Relaxed structures: FeCo2Sn

In FeCo2Sn, every Sn atom was replaced by Al, Cd or In. Each began in the structure of FeCo2Sn, and the atoms and the lattice relaxed within its symmetry.

FeCo2Al (P4/mmm), spin-polarized, relaxed in PBEsol (VASP):
{"group": "P4/mmm", "cell": {"a": 3.942, "c": 2.86}, "sites": [["Al", "1c", 0.5, 0.5, 0], ["Co", "2e", 0, 0.5, 0.5], ["Fe", "1a", 0, 0, 0]]}

FeCo2Cd (P4/mmm), spin-polarized, relaxed in PBEsol (VASP):
{"group": "P4/mmm", "cell": {"a": 3.823, "c": 3.478}, "sites": [["Cd", "1c", 0.5, 0.5, 0], ["Co", "2e", 0, 0.5, 0.5], ["Fe", "1a", 0, 0, 0]]}

FeCo2Cd (P4/mmm), spin-polarized, relaxed in r2SCAN (VASP):
{"group": "P4/mmm", "cell": {"a": 3.82, "c": 3.661}, "sites": [["Cd", "1c", 0.5, 0.5, 0], ["Co", "2e", 0, 0.5, 0.5], ["Fe", "1a", 0, 0, 0]]}

FeCo2In (P4/mmm), spin-polarized, relaxed in PBEsol (VASP):
{"group": "P4/mmm", "cell": {"a": 4.084, "c": 3.072}, "sites": [["Co", "2e", 0, 0.5, 0.5], ["Fe", "1a", 0, 0, 0], ["In", "1c", 0.5, 0.5, 0]]}

FeCo2In (P4/mmm), spin-polarized, relaxed in LDA (GPAW):
{"group": "P4/mmm", "cell": {"a": 4.005, "c": 3.078}, "sites": [["Co", "2e", 0, 0.5, 0.5], ["Fe", "1a", 0, 0, 0], ["In", "1c", 0.5, 0.5, 0]]}

FeCo2In (P4/mmm), spin-polarized, relaxed in r2SCAN (VASP):
{"group": "P4/mmm", "cell": {"a": 4.165, "c": 3.054}, "sites": [["Co", "2e", 0, 0.5, 0.5], ["Fe", "1a", 0, 0, 0], ["In", "1c", 0.5, 0.5, 0]]}

FeCo2Al (P4/mmm), held on the lattice of FeCo2Sn, spin-polarized, relaxed in PBEsol (VASP):
{"group": "P4/mmm", "cell": {"a": 4.058, "c": 3.125}, "sites": [["Al", "1c", 0.5, 0.5, 0], ["Co", "2e", 0, 0.5, 0.5], ["Fe", "1a", 0, 0, 0]]}

FeCo2Al (P4/mmm), held on the lattice of FeCo2Sn, spin-polarized, relaxed in r2SCAN (VASP):
{"group": "P4/mmm", "cell": {"a": 4.167, "c": 3.071}, "sites": [["Al", "1c", 0.5, 0.5, 0], ["Co", "2e", 0, 0.5, 0.5], ["Fe", "1a", 0, 0, 0]]}
